Relaxed structures from a DFT study of Mo on In's site in InSb (F-43m)

They can include metastable forms and reference structures, such as a clean host or a free molecule. Learned potentials proposed many of the starting structures, and made any amorphous part.

A periodic cell (In26MoSb27, charge +3), relaxed in r2SCAN+rVV10 with forces of up to 0.11 eV/Å left:
54
Lattice="9.7811 0 -9.7811 0 9.7811 -9.7811 9.7811 9.7811 0" pbc="T T T"
Sb 11.254 11.277 -18.105
Sb 18.004 18.002 -18.014
Sb 14.674 14.666 -17.911
In 13.068 9.787 -16.273
Sb 11.405 8.166 -14.658
Sb 8.168 11.385 -14.656
Sb 14.673 11.493 -14.669
Sb 11.433 14.671 -14.669
Sb 17.92 14.672 -14.664
Sb 14.671 17.922 -14.671
In 16.286 9.791 -13.054
In 6.517 6.526 -13.038
In 9.78 9.774 -13.012
In 13.015 13.05 -13.007
Sb 11.394 4.925 -11.402
Sb 8.137 8.142 -11.421
Sb 14.656 8.163 -11.412
Sb 4.912 11.389 -11.397
Sb 11.406 11.396 -11.41
Sb 8.162 14.63 -11.402
Sb 14.675 14.665 -11.42
Sb 18.079 11.296 -11.259
Sb 11.348 18.008 -11.319
In 9.774 6.562 -9.784
In 6.549 9.777 -9.778
In 13.008 9.768 -9.786
In 9.78 13.005 -9.78
Mo 9.774 19.492 -9.785
In 6.502 3.292 -9.726
In 3.28 6.511 -9.723
Sb 8.161 4.922 -8.163
Sb 4.909 8.166 -8.151
Sb 8.153 11.397 -8.151
Sb 14.646 11.379 -8.173
Sb 11.398 14.628 -8.162
Sb 11.415 8.135 -8.145
In 6.502 0.046 -6.504
In 3.278 3.268 -6.504
In 9.732 3.307 -6.491
In 0.048 6.513 -6.507
In 6.511 6.53 -6.5
In 13.043 6.532 -6.521
In 9.778 9.769 -6.55
In 6.558 13.052 -6.542
Sb 4.888 4.888 -4.892
Sb 8.155 8.164 -4.899
Sb 11.392 11.38 -4.912
In 3.28 0.048 -3.278
In 0.053 3.292 -3.281
In 6.509 3.278 -3.279
In 3.274 6.53 -3.274
In 9.741 6.522 -3.263
In 3.288 3.31 -0.055
In 6.507 6.515 -0.05

A periodic cell (In26MoSb27, charge +1, net moment 2 μB), relaxed in r2SCAN+rVV10:
54
Lattice="9.7811 0 -9.7811 0 9.7811 -9.7811 9.7811 9.7811 0" pbc="T T T"
Sb 11.283 11.317 -18.068
Sb 17.959 17.981 -17.959
Sb 14.66 14.657 -17.928
In 13.027 9.81 -16.316
Sb 11.42 8.168 -14.667
Sb 8.158 11.409 -14.653
Sb 14.674 11.447 -14.671
Sb 11.414 14.657 -14.685
Sb 17.93 14.661 -14.66
Sb 14.67 17.921 -14.672
In 6.523 6.521 -13.035
In 9.783 9.774 -13.028
In 16.319 9.806 -13.024
In 13.029 13.044 -13.028
Sb 11.413 4.912 -11.413
Sb 8.149 8.146 -11.413
Sb 14.667 8.166 -11.417
Sb 4.914 11.411 -11.404
Sb 11.407 11.407 -11.41
Sb 8.163 14.67 -11.401
Sb 14.679 14.659 -11.412
Sb 11.391 17.984 -11.374
Sb 18.051 11.332 -11.283
In 9.78 6.532 -9.782
In 6.536 9.774 -9.777
In 13.026 9.772 -9.784
In 9.782 13.027 -9.78
Mo 9.772 19.451 -9.787
In 6.527 3.26 -9.742
In 3.278 6.524 -9.747
Sb 11.409 8.146 -8.152
Sb 8.155 11.406 -8.152
Sb 14.645 11.408 -8.158
Sb 11.399 14.668 -8.159
Sb 8.149 4.912 -8.148
Sb 4.899 8.169 -8.139
In 6.504 0.05 -6.505
In 3.256 3.28 -6.519
In 9.752 3.254 -6.535
In 0.025 6.525 -6.503
In 6.513 6.53 -6.503
In 13.036 6.521 -6.526
In 9.778 9.771 -6.531
In 6.538 13.044 -6.532
Sb 4.89 4.887 -4.891
Sb 8.148 8.165 -4.889
Sb 11.402 11.407 -4.91
In 3.279 0.051 -3.273
In 6.527 3.282 -3.259
In 3.275 6.53 -3.271
In 9.77 6.523 -3.27
In 0.033 3.258 -3.247
In 3.25 3.257 -0.033
In 6.508 6.521 -0.022

A periodic cell (In26MoSb27, charge -1), relaxed in r2SCAN+rVV10:
54
Lattice="9.7811 0 -9.7811 0 9.7811 -9.7811 9.7811 9.7811 0" pbc="T T T"
In 16.312 16.316 -19.548
Sb 11.28 11.281 -18.057
Sb 18.023 18.017 -18.052
Sb 14.65 14.65 -17.959
In 13.01 9.806 -16.335
In 9.785 12.997 -16.343
In 13.045 16.281 -16.302
In 19.53 16.327 -16.334
In 16.324 19.531 -16.339
Sb 11.408 8.147 -14.686
Sb 8.137 11.401 -14.681
Sb 14.656 11.43 -14.687
Sb 11.386 14.656 -14.691
Sb 17.932 14.662 -14.678
Sb 14.661 17.939 -14.681
In 9.775 9.772 -13.054
In 16.286 16.29 -13.055
In 16.305 9.812 -13.032
In 13.025 13.05 -13.047
In 19.533 13.007 -13.021
In 9.797 16.319 -13.029
In 13.003 19.531 -13.018
Sb 11.406 4.879 -11.426
Sb 8.145 8.136 -11.419
Sb 14.665 8.147 -11.423
Sb 4.883 11.399 -11.424
Sb 11.405 11.402 -11.415
Sb 8.144 14.672 -11.418
Sb 14.666 14.659 -11.408
Sb 18.03 11.293 -11.313
Sb 11.293 18.018 -11.316
In 9.778 6.505 -9.784
In 6.513 9.772 -9.787
In 13.043 9.773 -9.781
In 3.215 12.992 -9.778
In 9.777 13.045 -9.785
In 16.321 13.005 -9.805
In 13.01 16.325 -9.811
Mo 9.761 19.519 -9.799
Sb 8.136 4.881 -8.155
Sb 4.879 8.147 -8.155
Sb 11.408 8.138 -8.151
Sb 8.149 11.402 -8.156
Sb 14.666 11.408 -8.15
Sb 11.405 14.677 -8.156
In 6.515 6.523 -6.525
In 9.779 9.772 -6.514
In 6.516 13.049 -6.536
In 13.033 13.046 -6.527
Sb 4.887 4.887 -4.894
Sb 8.136 8.149 -4.89
Sb 11.41 11.409 -4.892
In 6.519 3.259 -3.26
In 3.253 6.522 -3.267

A periodic cell (In26MoSb27, charge -1, net moment 2 μB), relaxed in r2SCAN+rVV10:
54
Lattice="9.7811 0 -9.7811 0 9.7811 -9.7811 9.7811 9.7811 0" pbc="T T T"
In 16.342 16.328 -19.533
Sb 18.126 18.022 -18.115
Sb 11.374 11.321 -17.927
Sb 14.664 14.682 -17.934
In 16.387 19.49 -16.384
In 9.776 6.55 -16.327
In 13.063 9.783 -16.278
In 9.792 13.035 -16.28
In 16.3 13.055 -16.307
In 13.067 16.318 -16.279
Sb 11.418 8.144 -14.662
Sb 8.133 11.4 -14.684
Sb 14.667 11.435 -14.674
Sb 11.421 14.691 -14.664
Sb 17.928 14.688 -14.675
Sb 14.674 17.995 -14.671
In 16.278 9.787 -13.069
In 16.278 16.317 -13.06
In 13.043 6.514 -13.021
In 9.779 9.789 -13.047
In 6.513 13.028 -13.041
In 13.045 13.055 -13.032
In 9.791 16.326 -13.016
In 12.956 19.49 -12.963
Sb 11.411 4.866 -11.4
Sb 8.151 8.145 -11.416
Sb 14.682 8.147 -11.405
Sb 17.975 11.298 -11.408
Sb 4.87 11.393 -11.424
Sb 11.411 11.412 -11.407
Sb 8.137 14.671 -11.424
Sb 14.679 14.682 -11.403
Sb 11.208 18.026 -11.238
Mo 9.786 0.132 -9.775
In 9.783 6.513 -9.778
In 6.515 9.782 -9.786
In 13.049 9.782 -9.776
In 3.253 13.001 -9.754
In 16.319 12.998 -9.803
In 9.779 13.058 -9.781
In 12.995 16.337 -9.806
Sb 8.153 4.865 -8.158
Sb 4.883 8.145 -8.157
Sb 8.148 11.412 -8.155
Sb 11.413 8.146 -8.145
Sb 14.689 11.397 -8.139
Sb 11.421 14.671 -8.142
In 3.27 3.253 -6.518
In 6.524 6.514 -6.536
In 9.781 9.787 -6.514
Sb 4.891 4.891 -4.89
Sb 8.144 8.144 -4.896
Sb 11.426 11.401 -4.882
In 9.777 13.028 -3.268

A periodic cell (In26MoSb27, charge -3), relaxed in r2SCAN+rVV10:
54
Lattice="9.7811 0 -9.7811 0 9.7811 -9.7811 9.7811 9.7811 0" pbc="T T T"
In 13.051 13.018 -19.5
In 16.395 16.378 -19.501
Sb 18.191 18.17 -18.233
Sb 11.446 11.306 -17.901
Sb 14.692 14.716 -17.94
In 19.472 16.383 -16.429
In 16.419 19.472 -16.427
In 9.855 13.025 -16.303
In 16.299 13.075 -16.293
In 13.093 16.331 -16.268
Sb 11.393 8.111 -14.7
Sb 8.146 11.413 -14.712
Sb 14.67 11.43 -14.682
Sb 11.433 14.709 -14.664
Sb 17.953 14.71 -14.685
Sb 14.688 18.042 -14.672
In 9.788 9.791 -13.073
In 16.27 16.312 -13.085
In 13.02 6.508 -13.028
In 6.533 13.025 -13.043
In 19.488 12.987 -13.037
In 13.067 13.075 -13.042
In 9.859 16.365 -12.974
In 12.933 19.474 -12.944
Sb 11.404 4.834 -11.418
Sb 8.153 8.148 -11.424
Sb 14.686 8.127 -11.416
Sb 17.988 11.203 -11.405
Sb 4.866 11.41 -11.43
Sb 11.418 11.418 -11.419
Sb 8.142 14.695 -11.435
Sb 14.687 14.704 -11.391
Sb 11.127 18.157 -11.182
In 16.347 12.963 -9.882
In 12.933 16.379 -9.888
Mo 9.835 0.268 -9.759
In 9.789 6.497 -9.788
In 6.505 9.788 -9.786
In 13.072 9.791 -9.782
In 9.785 13.08 -9.785
Sb 8.158 4.832 -8.174
Sb 4.875 8.11 -8.182
Sb 11.418 8.148 -8.152
Sb 8.151 11.418 -8.151
Sb 14.711 11.417 -8.149
Sb 11.431 14.7 -8.147
In 6.544 6.503 -6.557
In 3.309 9.744 -6.484
In 9.79 9.793 -6.496
In 13.047 13.036 -6.541
Sb 4.896 4.891 -4.896
Sb 8.158 8.12 -4.89
Sb 11.437 11.423 -4.875
In 6.491 9.777 -3.306

A periodic cell (In26MoSb27, charge -2, net moment 1 μB), relaxed in r2SCAN+rVV10:
54
Lattice="9.7811 0 -9.7811 0 9.7811 -9.7811 9.7811 9.7811 0" pbc="T T T"
In 13.047 13.021 -19.517
In 16.371 16.354 -19.527
Sb 18.131 18.098 -18.151
Sb 11.388 11.318 -17.961
Sb 14.688 14.704 -17.94
In 19.516 16.359 -16.383
In 16.394 19.51 -16.396
In 9.844 13.031 -16.307
In 16.307 13.065 -16.305
In 13.086 16.331 -16.277
Sb 11.413 8.136 -14.694
Sb 8.155 11.417 -14.699
Sb 14.675 11.433 -14.681
Sb 11.431 14.704 -14.668
Sb 17.944 14.702 -14.686
Sb 14.685 18.025 -14.674
In 9.79 9.788 -13.067
In 16.28 16.322 -13.074
In 13.033 6.517 -13.036
In 6.529 13.031 -13.047
In 19.52 13.013 -13.04
In 13.059 13.067 -13.043
In 9.836 16.351 -12.996
In 12.961 19.51 -12.968
Sb 11.416 4.858 -11.417
Sb 8.16 8.148 -11.422
Sb 14.686 8.14 -11.42
Sb 17.995 11.276 -11.381
Sb 4.88 11.412 -11.424
Sb 11.419 11.416 -11.42
Sb 8.147 14.684 -11.434
Sb 14.677 14.701 -11.403
Sb 11.203 18.098 -11.234
Mo 9.804 0.149 -9.778
In 9.79 6.501 -9.787
In 6.514 9.782 -9.79
In 13.062 9.784 -9.786
In 16.333 13.003 -9.845
In 9.784 13.065 -9.79
In 12.97 16.363 -9.844
Sb 8.16 4.858 -8.161
Sb 4.885 8.133 -8.166
Sb 11.418 8.147 -8.155
Sb 8.153 11.413 -8.158
Sb 14.696 11.415 -8.159
Sb 11.424 14.684 -8.153
In 6.538 6.512 -6.542
In 3.284 9.786 -6.515
In 9.788 9.786 -6.511
In 13.051 13.039 -6.536
Sb 4.895 4.892 -4.896
Sb 8.155 8.136 -4.892
Sb 11.426 11.42 -4.888
In 6.514 9.793 -3.284

A periodic cell (In26MoSb27, charge -2, net moment 3 μB), relaxed in r2SCAN+rVV10:
54
Lattice="9.7811 0 -9.7811 0 9.7811 -9.7811 9.7811 9.7811 0" pbc="T T T"
In 13.031 13.031 -19.528
Sb 18.177 17.907 -18.173
Sb 11.332 11.374 -17.993
Sb 14.653 14.69 -17.918
In 16.451 19.418 -16.465
In 13.002 9.831 -16.338
In 9.814 13.046 -16.299
In 16.28 13.036 -16.305
In 13.092 16.349 -16.255
Sb 11.406 8.14 -14.702
Sb 8.134 11.384 -14.735
Sb 14.664 11.396 -14.679
Sb 11.433 14.695 -14.685
Sb 17.887 14.706 -14.688
Sb 14.662 18.09 -14.678
In 9.766 9.775 -13.073
In 6.487 12.969 -13.07
In 13.042 13.036 -13.059
In 19.515 13.064 -13.07
In 16.234 16.352 -13.101
In 13.038 6.537 -13.035
In 16.328 9.827 -13.017
In 9.788 16.274 -13.018
In 12.865 19.421 -12.903
Sb 8.106 14.621 -11.454
Sb 11.409 4.877 -11.422
Sb 8.134 8.138 -11.427
Sb 14.699 8.144 -11.407
Sb 4.819 11.378 -11.432
Sb 11.404 11.395 -11.424
Sb 17.984 11.401 -11.379
Sb 14.656 14.7 -11.443
Sb 11.153 17.91 -11.181
Mo 9.76 0.081 -9.799
In 9.774 6.507 -9.786
In 6.487 9.776 -9.798
In 13.055 9.778 -9.781
In 9.769 13.045 -9.793
In 16.286 13.047 -9.83
In 6.553 16.279 -9.763
In 12.991 16.285 -9.796
Sb 8.137 4.875 -8.154
Sb 4.851 8.143 -8.161
Sb 8.136 11.396 -8.16
Sb 14.722 11.384 -8.152
Sb 11.412 8.141 -8.149
Sb 11.435 14.613 -8.126
In 9.772 16.278 -6.557
In 6.518 6.537 -6.532
In 9.778 9.779 -6.508
In 13.066 12.975 -6.502
Sb 4.887 4.886 -4.894
Sb 8.148 8.141 -4.87
Sb 11.406 11.394 -4.849

A periodic cell (In26MoSb27, net moment 3 μB), relaxed in r2SCAN+rVV10:
54
Lattice="9.7811 0 -9.7811 0 9.7811 -9.7811 9.7811 9.7811 0" pbc="T T T"
In 13.029 13.014 -19.544
Sb 11.383 11.289 -17.955
Sb 18.008 18.016 -18.016
Sb 14.667 14.675 -17.936
In 9.781 6.551 -16.307
In 13.074 9.791 -16.266
In 9.802 13.016 -16.311
In 16.308 13.058 -16.308
In 13.045 16.303 -16.3
Sb 11.42 8.153 -14.664
Sb 8.159 11.412 -14.661
Sb 14.669 11.454 -14.673
Sb 11.412 14.674 -14.676
Sb 17.935 14.672 -14.666
Sb 14.672 17.936 -14.67
In 16.267 9.79 -13.081
In 6.519 6.519 -13.038
In 13.037 6.511 -13.033
In 9.786 9.776 -13.033
In 13.036 13.058 -13.032
Sb 11.406 4.868 -11.403
Sb 8.152 8.144 -11.409
Sb 14.666 8.154 -11.421
Sb 17.961 11.272 -11.385
Sb 4.899 11.41 -11.404
Sb 11.41 11.416 -11.411
Sb 8.153 14.684 -11.411
Sb 14.676 14.671 -11.402
Sb 11.324 18.014 -11.337
Mo 9.783 0.037 -9.78
In 9.782 6.512 -9.779
In 16.31 6.547 -9.78
In 3.248 6.552 -9.775
In 6.528 9.777 -9.775
In 13.035 9.775 -9.787
In 9.778 13.046 -9.783
In 16.322 13.01 -9.786
Sb 8.161 4.867 -8.154
Sb 11.41 8.145 -8.152
Sb 8.15 11.416 -8.151
Sb 14.66 11.408 -8.155
Sb 11.404 14.68 -8.154
Sb 4.897 8.154 -8.14
In 6.538 0.022 -6.531
In 3.26 3.275 -6.521
In 6.529 6.51 -6.526
In 9.775 9.775 -6.527
Sb 4.891 4.891 -4.89
Sb 8.142 8.151 -4.897
Sb 11.405 11.41 -4.902
In 6.524 3.272 -3.256
In 9.787 6.543 -3.257
In 3.246 0.022 -3.245
In 9.772 13.013 -3.242

A periodic cell (In63MoSb64, charge +1, net moment 2 μB), relaxed in r2SCAN+rVV10:
128
Lattice="-13.0415 0 13.0415 0 13.0415 13.0415 -13.0415 13.0415 0" pbc="T T T"
In -3.245 3.249 0.029
In -6.511 6.519 0.007
In -9.777 9.792 0.023
In -0.026 3.247 3.24
In -3.264 0.033 3.264
In -6.529 3.274 3.265
In -9.779 6.529 3.264
In -3.269 6.535 3.273
In -13.026 9.793 3.263
In -6.518 9.787 3.272
Sb -4.891 4.894 4.892
Sb -8.149 8.156 4.891
Sb -11.407 11.424 4.893
Sb -14.666 14.67 4.904
In -6.519 0.013 6.521
In -9.78 3.274 6.516
In -3.26 3.275 6.526
In -13.037 6.518 6.531
In -6.519 6.528 6.521
In -16.297 9.786 6.531
In -9.772 9.788 6.52
In -3.265 9.788 6.525
In -13.036 13.037 6.536
In -9.785 16.307 6.528
Sb -8.148 4.894 8.149
Sb -11.41 8.164 8.149
Sb -4.889 8.155 8.152
Sb -14.669 11.415 8.16
Sb -8.15 11.422 8.152
Sb -17.925 14.674 8.153
Sb -11.411 14.676 8.155
Sb -14.665 17.938 8.156
In -9.775 0.034 9.778
In -13.017 3.247 9.802
In -6.51 3.276 9.776
In -16.295 6.524 9.788
In -9.77 6.535 9.77
In -3.259 6.528 9.779
In -19.553 9.787 9.789
In -13.037 9.787 9.785
In -6.518 9.788 9.774
In -0.009 9.79 9.781
In -16.295 13.047 9.786
In -9.783 13.044 9.782
In -13.041 16.303 9.784
In -6.524 16.304 9.787
In -9.785 19.564 9.789
Sb -11.41 4.911 11.409
Sb -14.67 8.162 11.412
Sb -8.148 8.163 11.411
Sb -17.92 11.415 11.413
Sb -11.411 11.42 11.412
Sb -4.892 11.423 11.41
Sb -21.172 14.672 11.414
Sb -14.667 14.676 11.414
Sb -8.156 14.676 11.412
Sb -17.924 17.938 11.416
Sb -11.411 17.931 11.414
Sb -14.663 21.192 11.415
In -9.796 3.249 13.01
In -13.041 6.54 13.041
In -6.529 6.517 13.036
In -16.295 9.787 13.046
In -9.785 9.787 13.038
In -3.26 9.789 13.023
In -19.544 13.037 13.046
In -13.04 13.045 13.042
In -6.537 13.036 13.037
In -16.297 16.302 13.041
In -9.783 16.302 13.044
In -13.04 19.553 13.043
Mo -13.036 26.017 13.045
Sb -24.561 14.586 14.556
Sb -14.62 24.52 14.616
Sb -14.673 4.91 14.673
Sb -17.931 8.163 14.674
Sb -11.41 8.16 14.672
Sb -21.185 11.424 14.679
Sb -14.668 11.419 14.672
Sb -8.159 11.413 14.672
Sb -17.924 14.676 14.673
Sb -11.412 14.675 14.67
Sb -4.907 14.671 14.67
Sb -21.212 17.913 14.672
Sb -14.669 17.93 14.672
Sb -8.157 17.939 14.669
Sb -17.929 21.197 14.673
Sb -11.415 21.194 14.671
In -9.786 6.524 16.296
In -13.043 9.787 16.298
In -6.528 9.785 16.297
In -16.297 13.044 16.301
In -9.785 13.046 16.298
In -22.844 13.055 16.279
In -19.554 16.306 16.297
In -13.038 16.302 16.3
In -16.293 19.564 16.297
Sb -14.67 8.163 17.935
Sb -17.928 11.423 17.935
Sb -11.41 11.414 17.925
Sb -21.206 14.688 17.917
Sb -14.669 14.677 17.929
Sb -8.156 14.674 17.931
Sb -24.45 17.912 17.909
Sb -17.929 17.943 17.933
Sb -11.415 17.939 17.928
Sb -21.192 21.19 17.93
Sb -14.671 21.2 17.932
Sb -17.926 24.447 17.928
In -13.045 13.036 19.548
In -13.043 6.517 19.552
In -9.782 9.786 19.553
In -19.562 13.052 19.562
In -16.296 16.305 19.559
In -19.56 19.568 19.563
Sb -14.671 11.422 21.194
Sb -17.915 14.684 21.209
Sb -11.415 14.671 21.181
Sb -21.19 17.943 21.195
Sb -14.671 17.915 21.215
Sb -24.447 21.197 21.192
Sb -17.93 21.192 21.196
Sb -21.195 24.448 21.198
In -16.276 13.052 22.848
Sb -17.912 17.916 24.453
Sb -21.193 21.2 24.454
Sb -24.502 24.521 24.508
Sb -14.558 14.581 24.573

A periodic cell (In63MoSb64, net moment 3 μB), relaxed in r2SCAN+rVV10:
128
Lattice="-13.0415 0 13.0415 0 13.0415 13.0415 -13.0415 13.0415 0" pbc="T T T"
In -3.231 0.013 3.234
In -13.047 9.818 3.246
In -3.252 6.5 3.251
In -6.517 9.773 3.26
Sb -4.89 4.885 4.888
Sb -8.152 8.148 4.889
Sb -11.399 11.412 4.894
Sb -14.662 14.669 4.895
In -6.521 0.006 6.521
In -3.256 3.263 6.521
In -13.047 6.52 6.526
In -6.524 6.515 6.518
In -16.297 9.785 6.524
In -9.781 9.773 6.525
In -3.263 9.773 6.513
In -13.031 13.036 6.525
In -6.521 13.037 6.521
Sb -4.894 8.147 8.147
Sb -8.152 11.409 8.149
Sb -8.154 4.885 8.152
Sb -11.41 8.142 8.157
Sb -14.665 11.412 8.157
Sb -17.929 14.673 8.154
Sb -11.409 14.676 8.154
Sb -14.668 17.938 8.153
In -9.81 0.013 9.808
In -6.522 3.262 9.786
In -16.303 6.518 9.782
In -9.791 6.501 9.789
In -3.257 6.53 9.784
In -19.562 9.785 9.789
In -13.04 9.774 9.785
In -6.527 9.774 9.778
In -16.299 13.04 9.785
In -9.78 13.041 9.78
In -13.039 16.305 9.784
In -6.525 16.309 9.782
Sb -11.419 4.858 11.419
Sb -14.668 8.143 11.416
Sb -8.159 8.142 11.409
Sb -17.926 11.411 11.419
Sb -11.411 11.412 11.411
Sb -4.895 11.411 11.397
Sb -21.19 14.668 11.421
Sb -14.67 14.675 11.413
Sb -8.154 14.677 11.41
Sb -17.93 17.938 11.414
Sb -11.414 17.942 11.414
Sb -14.671 21.21 11.41
Mo -13.042 0.075 13.041
In -19.557 6.519 13.037
In -13.042 6.503 13.041
In -6.525 6.522 13.044
In -22.844 9.82 13.041
In -16.298 9.774 13.044
In -9.786 9.775 13.039
In -3.237 9.824 13.042
In -13.042 13.041 13.041
In -6.524 13.037 13.03
In -16.3 16.305 13.044
In -9.784 16.306 13.04
In -3.234 16.257 13.023
In -13.043 19.577 13.041
In -19.56 13.035 13.052
In -22.848 16.258 13.062
Sb -14.57 24.549 14.58
Sb -14.663 4.857 14.665
Sb -17.926 8.142 14.674
Sb -11.415 8.142 14.668
Sb -21.191 11.412 14.685
Sb -14.672 11.411 14.672
Sb -8.156 11.412 14.664
Sb -24.464 14.534 14.665
Sb -17.93 14.676 14.674
Sb -11.414 14.676 14.67
Sb -4.893 14.668 14.664
Sb -21.205 17.917 14.672
Sb -14.67 17.942 14.669
Sb -8.155 17.94 14.669
Sb -17.92 21.21 14.663
Sb -11.416 21.212 14.671
In -13.043 9.774 16.297
In -6.519 9.789 16.296
In -22.777 13.048 16.35
In -16.304 13.04 16.302
In -9.785 13.041 16.298
In -26.06 16.261 16.28
In -19.554 16.309 16.306
In -13.044 16.306 16.299
In -6.523 16.305 16.295
In -22.819 19.564 16.304
In -16.297 19.576 16.299
In -9.79 19.572 16.295
Sb -14.674 8.142 17.924
Sb -17.934 11.408 17.93
Sb -11.418 11.412 17.926
Sb -14.675 14.676 17.928
Sb -8.154 14.674 17.929
Sb -24.45 17.918 17.92
Sb -17.926 17.949 17.93
Sb -11.415 17.939 17.929
Sb -21.188 21.202 17.934
Sb -14.666 21.207 17.927
Sb -17.915 24.459 17.919
Sb -21.168 14.693 17.956
In -13.037 6.521 19.557
In -9.785 9.788 19.562
In -13.052 13.037 19.558
In -22.818 16.309 19.572
In -16.303 16.309 19.557
In -9.788 16.305 19.559
In -19.56 19.569 19.565
Sb -14.685 11.41 21.186
Sb -17.955 14.692 21.169
Sb -11.42 14.669 21.189
Sb -21.194 17.949 21.2
Sb -14.673 17.919 21.206
Sb -24.459 21.209 21.203
Sb -17.932 21.199 21.196
Sb -21.206 24.459 21.209
In -13.038 9.821 22.841
In -16.347 13.047 22.775
In -13.062 16.262 22.843
In -22.825 19.576 22.829
Sb -14.659 14.538 24.458
Sb -17.916 17.916 24.455
Sb -21.201 21.209 24.463
Sb -24.548 24.55 24.551

A periodic cell (In63MoSb64, charge +1, net moment 2 μB), relaxed in r2SCAN+rVV10:
128
Lattice="-13.0415 0 13.0415 0 13.0415 13.0415 -13.0415 13.0415 0" pbc="T T T"
In -3.254 3.254 0.025
In -6.518 6.523 0.011
In -9.79 9.791 0.018
In -3.252 0.012 3.252
In -6.526 3.268 3.271
In -0.02 3.253 3.254
In -9.776 6.527 3.268
In -3.267 6.53 3.269
In -13.026 9.793 3.253
In -6.515 9.783 3.266
In -9.785 13.023 3.255
Sb -4.893 4.896 4.894
Sb -8.148 8.159 4.892
Sb -11.415 11.418 4.899
Sb -14.673 14.67 4.898
In -6.519 0.006 6.522
In -9.774 3.271 6.52
In -3.264 3.269 6.523
In -13.035 6.525 6.524
In -6.519 6.529 6.522
In -0.005 6.524 6.519
In -16.301 9.785 6.529
In -9.776 9.784 6.524
In -3.264 9.783 6.519
In -13.043 13.046 6.533
In -6.519 13.041 6.523
In -9.782 16.302 6.524
Sb -8.146 4.896 8.15
Sb -11.413 8.158 8.153
Sb -4.889 8.158 8.151
Sb -14.672 11.413 8.156
Sb -8.152 11.421 8.154
Sb -17.925 14.67 8.151
Sb -11.412 14.678 8.154
Sb -14.668 17.933 8.151
In -9.787 0.012 9.79
In -13.018 3.255 9.787
In -6.513 3.267 9.773
In -16.294 6.523 9.79
In -9.773 6.53 9.774
In -3.262 6.523 9.775
In -19.555 9.783 9.786
In -13.039 9.789 9.787
In -6.524 9.782 9.776
In -0.012 9.791 9.79
In -16.296 13.047 9.787
In -9.784 13.05 9.785
In -3.253 13.021 9.789
In -13.04 16.306 9.786
In -6.522 16.303 9.786
In -9.78 19.563 9.784
Sb -11.41 4.903 11.412
Sb -14.669 8.156 11.413
Sb -8.152 8.157 11.414
Sb -17.926 11.412 11.411
Sb -11.411 11.418 11.413
Sb -4.899 11.416 11.416
Sb -21.181 14.671 11.408
Sb -14.669 14.677 11.414
Sb -8.153 14.677 11.413
Sb -17.927 17.933 11.411
Sb -11.405 17.931 11.412
Sb -14.665 21.186 11.413
Mo -13.043 0.032 13.041
In -9.784 3.255 13.019
In -13.04 6.531 13.043
In -6.52 6.522 13.033
In -16.296 9.789 13.044
In -9.785 9.788 13.041
In -3.249 9.791 13.024
In -19.55 13.046 13.041
In -13.04 13.048 13.043
In -6.532 13.045 13.045
In -16.297 16.306 13.043
In -9.78 16.305 13.045
In -13.04 19.552 13.043
Sb -24.521 14.602 14.599
Sb -14.583 24.543 14.583
Sb -14.671 4.903 14.673
Sb -17.928 8.158 14.67
Sb -11.411 8.157 14.671
Sb -21.183 11.416 14.667
Sb -14.668 11.418 14.671
Sb -8.155 11.412 14.674
Sb -17.926 14.676 14.671
Sb -11.41 14.677 14.671
Sb -4.9 14.671 14.676
Sb -21.197 17.925 14.67
Sb -14.67 17.931 14.676
Sb -8.152 17.935 14.675
Sb -17.92 21.204 14.671
Sb -11.416 21.188 14.67
In -9.786 6.521 16.294
In -13.041 9.788 16.299
In -6.525 9.783 16.298
In -16.295 13.049 16.3
In -9.784 13.047 16.3
In -19.556 16.302 16.299
In -13.037 16.305 16.302
In -16.299 19.564 16.301
Sb -14.669 8.158 17.93
Sb -17.928 11.421 17.93
Sb -11.407 11.412 17.928
Sb -21.197 14.675 17.924
Sb -14.667 14.676 17.93
Sb -8.154 14.671 17.934
Sb -24.452 17.924 17.924
Sb -17.931 17.934 17.933
Sb -11.411 17.937 17.933
Sb -21.191 21.186 17.928
Sb -14.675 21.206 17.924
Sb -17.923 24.449 17.922
In -9.778 9.783 19.556
In -13.037 13.045 19.552
In -16.298 16.303 19.559
In -19.561 19.564 19.564
Sb -14.665 11.416 21.185
Sb -17.92 14.676 21.203
Sb -11.407 14.67 21.185
Sb -21.19 17.933 21.192
Sb -14.67 17.925 21.201
Sb -24.447 21.204 21.2
Sb -17.928 21.188 21.196
Sb -21.198 24.448 21.202
Sb -14.6 14.604 24.523
Sb -17.922 17.925 24.457
Sb -21.199 21.205 24.454
Sb -24.543 24.546 24.545
